Relaxed structures: VCo8

Films of VCo8 with (110) faces were cut to different thicknesses. Each has the bulk's composition, and bare surfaces. Indices refer to the conventional cell of the ordered crystal (I4/mmm). On the cubic axes of the simpler crystal in which V and Co aren't told apart, (110) is of the type {100}. The in-plane lattice was held at the bulk's, and all atoms relaxed.

The (110) surface of VCo8 (I4/mmm), 5.2 Å film, spin-polarized, relaxed in PBEsol (doubtful):
9
Lattice="3.4668 0 0 -1.7334 5.2174 0 0 0 16.5246" pbc="T T F"
Co 0 0 6.565
Co 1.733 1.749 6.554
Co 0 3.469 6.554
V 1.733 0 8.262
Co 0 1.792 8.262
Co 1.733 3.425 8.262
Co 0 0 9.96
Co 1.733 1.749 9.97
Co 0 3.469 9.97

The (110) surface of VCo8 (I4/mmm), 5.2 Å film, spin-polarized, relaxed in r2SCAN (doubtful):
9
Lattice="3.5368 0 0 -1.7684 5.3 0 0 0 16.5246" pbc="T T F"
Co 0 0 6.49
Co 1.768 1.787 6.532
Co 0 3.513 6.532
V 1.768 0 8.262
Co 0 1.775 8.262
Co 1.768 3.525 8.262
Co 0 0 10.035
Co 1.768 1.787 9.993
Co 0 3.513 9.993

The (110) surface of VCo8 (I4/mmm), 10.4 Å film, spin-polarized, relaxed in PBEsol (doubtful):
18
Lattice="3.4668 0 0 -1.7334 5.2174 0 0 0 21.7424" pbc="T T F"
Co 0 0 6.557
Co 1.733 1.758 6.576
Co 0 3.459 6.576
V 1.733 0 8.235
Co 0 1.77 8.249
Co 1.733 3.447 8.249
Co 0 0 10.03
Co 1.733 1.747 10.019
Co 0 3.47 10.019
Co 1.733 0 11.712
Co 0 1.747 11.723
Co 1.733 3.47 11.723
V 0 0 13.507
Co 1.733 1.77 13.494
Co 0 3.447 13.494
Co 1.733 0 15.185
Co 0 1.758 15.167
Co 1.733 3.459 15.167

The (110) surface of VCo8 (I4/mmm), 10.4 Å film, spin-polarized, relaxed in r2SCAN (doubtful):
18
Lattice="3.5368 0 0 -1.7684 5.3 0 0 0 21.7424" pbc="T T F"
Co 0 0 6.452
Co 1.768 1.787 6.493
Co 0 3.513 6.493
V 1.768 0 8.208
Co 0 1.783 8.212
Co 1.768 3.517 8.212
Co 0 0 10.01
Co 1.768 1.78 9.999
Co 0 3.52 9.999
Co 1.768 0 11.733
Co 0 1.78 11.743
Co 1.768 3.52 11.743
V 0 0 13.534
Co 1.768 1.783 13.531
Co 0 3.517 13.531
Co 0 1.787 15.25
Co 1.768 3.513 15.25
Co 1.768 0 15.29

The (110) surface of VCo8 (I4/mmm), 15.7 Å film, spin-polarized, relaxed in PBEsol (doubtful):
27
Lattice="3.4668 0 0 -1.7334 5.2174 0 0 0 26.9601" pbc="T T F"
Co 0 0 6.554
Co 1.733 1.757 6.573
Co 0 3.46 6.573
V 1.733 0 8.233
Co 0 1.771 8.248
Co 1.733 3.447 8.248
Co 0 0 10.026
Co 1.733 1.747 10.017
Co 0 3.47 10.017
Co 1.733 0 11.715
Co 0 1.748 11.728
Co 1.733 3.469 11.728
V 0 0 13.48
Co 1.733 1.763 13.48
Co 0 3.455 13.48
Co 1.733 0 15.245
Co 0 1.748 15.232
Co 1.733 3.469 15.232
Co 0 0 16.934
Co 1.733 1.747 16.943
Co 0 3.47 16.943
V 1.733 0 18.727
Co 0 1.771 18.712
Co 1.733 3.447 18.712
Co 0 0 20.406
Co 1.733 1.757 20.388
Co 0 3.46 20.388

The (110) surface of VCo8 (I4/mmm), 15.7 Å film, spin-polarized, relaxed in r2SCAN (doubtful):
27
Lattice="3.5368 0 0 -1.7684 5.3 0 0 0 26.9601" pbc="T T F"
Co 0 0 6.41
Co 1.768 1.788 6.452
Co 0 3.512 6.452
V 1.768 0 8.165
Co 0 1.784 8.17
Co 1.768 3.516 8.17
Co 0 0 9.972
Co 1.768 1.78 9.96
Co 0 3.52 9.96
Co 1.768 0 11.695
Co 0 1.78 11.701
Co 1.768 3.52 11.701
V 0 0 13.48
Co 1.768 1.788 13.48
Co 0 3.512 13.48
Co 1.768 0 15.265
Co 0 1.78 15.259
Co 1.768 3.52 15.259
Co 0 0 16.988
Co 1.768 1.78 17
Co 0 3.52 17
V 1.768 0 18.795
Co 0 1.784 18.791
Co 1.768 3.516 18.791
Co 1.768 1.788 20.509
Co 0 3.512 20.509
Co 0 0 20.55

The (110) surface of VCo8 (I4/mmm), 20.9 Å film, spin-polarized, relaxed in PBEsol (doubtful):
36
Lattice="3.4668 0 0 -1.7334 5.2174 0 0 0 32.1779" pbc="T T F"
Co 0 0 6.55
Co 1.733 1.758 6.57
Co 0 3.459 6.57
V 1.733 0 8.229
Co 0 1.771 8.246
Co 1.733 3.447 8.246
Co 0 0 10.025
Co 1.733 1.747 10.016
Co 0 3.47 10.016
Co 1.733 0 11.712
Co 0 1.748 11.726
Co 1.733 3.469 11.726
V 0 0 13.479
Co 1.733 1.763 13.48
Co 0 3.455 13.48
Co 1.733 0 15.241
Co 0 1.75 15.227
Co 1.733 3.468 15.227
Co 0 0 16.937
Co 1.733 1.75 16.95
Co 0 3.468 16.95
V 1.733 0 18.699
Co 0 1.763 18.698
Co 1.733 3.455 18.698
Co 0 0 20.465
Co 1.733 1.748 20.452
Co 0 3.469 20.452
Co 1.733 0 22.153
Co 0 1.747 22.162
Co 1.733 3.47 22.162
V 0 0 23.948
Co 1.733 1.771 23.932
Co 0 3.447 23.932
Co 1.733 0 25.628
Co 0 1.758 25.607
Co 1.733 3.459 25.607

The (110) surface of VCo8 (I4/mmm), 20.9 Å film, spin-polarized, relaxed in r2SCAN (doubtful):
36
Lattice="3.5368 0 0 -1.7684 5.3 0 0 0 32.1779" pbc="T T F"
Co 0 0 6.372
Co 1.768 1.788 6.413
Co 0 3.512 6.413
V 1.768 0 8.126
Co 0 1.784 8.13
Co 1.768 3.516 8.13
Co 0 0 9.933
Co 1.768 1.78 9.921
Co 0 3.52 9.921
Co 1.768 0 11.656
Co 0 1.78 11.662
Co 1.768 3.52 11.662
V 0 0 13.438
Co 1.768 1.788 13.44
Co 0 3.512 13.44
Co 1.768 0 15.227
Co 0 1.78 15.219
Co 1.768 3.52 15.219
Co 0 0 16.951
Co 1.768 1.78 16.958
Co 0 3.52 16.958
V 1.768 0 18.74
Co 0 1.788 18.738
Co 1.768 3.512 18.738
Co 0 0 20.522
Co 1.768 1.78 20.516
Co 0 3.52 20.516
Co 1.768 0 22.245
Co 0 1.78 22.257
Co 1.768 3.52 22.257
Co 1.768 1.784 24.048
Co 0 3.516 24.048
V 0 0 24.052
Co 1.768 0 25.806
Co 0 1.788 25.765
Co 1.768 3.512 25.765
